Relaxed structures: In5PAsSb3

In In5PAsSb3, every In atom was replaced by Al or Ga. Each began in the structure of In5PAsSb3, and the atoms and the lattice relaxed within its symmetry.

Ga5PAsSb3 (R3m), held on the lattice of In5PAsSb3, relaxed in PBEsol (VASP):
{"group": "R3m", "cell": {"a": 4.46, "c": 54.733}, "sites": [["As", "3a", 0, 0, 0.1494], ["Ga", "3a", 0, 0, 0.0045], ["Ga", "3a", 0, 0, 0.1968], ["Ga", "3a", 0, 0, 0.397], ["Ga", "3a", 0, 0, 0.6005], ["Ga", "3a", 0, 0, 0.8009], ["P", "3a", 0, 0, 0.3517], ["Sb", "3a", 0, 0, 0.5486], ["Sb", "3a", 0, 0, 0.7487], ["Sb", "3a", 0, 0, 0.952]]}
